Crystal record: MgZn2Al3 (Cmmm)

MgZn2Al3 was built from MgZn2Ga3 (Cmmm) by replacing Ga by Al.

Structure relaxed by PBEsol in our DFT code. Relaxed separately: the hybrid HSE06 (our DFT code), the machine-learned potential PET-OMat-S and PBEsol+D3(BJ) (VASP).

Computing times, on virtual CPUs of a shared AMD EPYC server
Method | k-points | One run
PBEsol (our DFT code) | 9×9×9 | 33 s on 1 CPU
PBEsol+D3(BJ) (VASP) | 9×9×9 | not given
r2SCAN (our DFT code) | 9×9×9 | 26 s on 1 CPU
OFR2 (VASP) | 9×9×9 | not given
HSE06 (our DFT code) | 7×7×7 | 26 s on 4 CPUs
PET-OMat-S | n/a | under 1 s on 1 CPU
One run is the wall time to compute the 6-atom cell from scratch, at fixed geometry with those k-points, plus any analysis of its bands, orbitals and charges, which differs between methods.

HSE06 tends to make a metal's bands too wide and its moments too large, so a GGA is often nearer to measurement. The density of states is a broadened average over interpolated bands, and can be 20% or more from the value at the Fermi level itself.

data_MgZn2Al3
_symmetry_space_group_name_H-M 'Cmmm'
_symmetry_Int_Tables_number 65
_cell_length_a 4.017
_cell_length_b 11.967
_cell_length_c 4.084
_cell_angle_alpha 90
_cell_angle_beta 90
_cell_angle_gamma 90
loop_
_atom_site_label
_atom_site_fract_x
_atom_site_fract_y
_atom_site_fract_z
Mg1 0 0 0
Zn1 0 0.3303 0
Al1 0 0.5 0.5
Al2 0 0.1705 0.5

Property | Method and value
Formation energy (eV/atom) | PBEsol gives 0.020, HSE06 gives 0.028, PET-OMat-S gives 0.013, PBEsol+D3(BJ) gives 0.020
Volume per atom (Å³) | PBEsol gives 16.36, HSE06 gives 16.89, PET-OMat-S gives 16.96, PBEsol+D3(BJ) gives 15.67
Bulk modulus (GPa) | PBEsol gives 73, HSE06 gives 69, PET-OMat-S gives 60
Density of states at E_F (states/eV per atom) | PBEsol gives 0.36, HSE06 gives 0.32, PBEsol+D3(BJ) gives 0.35
Shear modulus (GPa) | PBEsol gives 33, HSE06 gives 25, PET-OMat-S gives 20
Debye temperature from elasticity (K) | PBEsol gives 376, HSE06 gives 334, PET-OMat-S gives 294
Highest phonon at Γ (cm⁻¹) | PBEsol gives 309, HSE06 gives 302, PET-OMat-S gives 291

It has no band gap in PBEsol. It has none in HSE06 either. TM in the program VASP has no result, as its relaxation didn't settle in 14 steps.

At 0 K, PBEsol finds no imaginary vibration at the zone centre.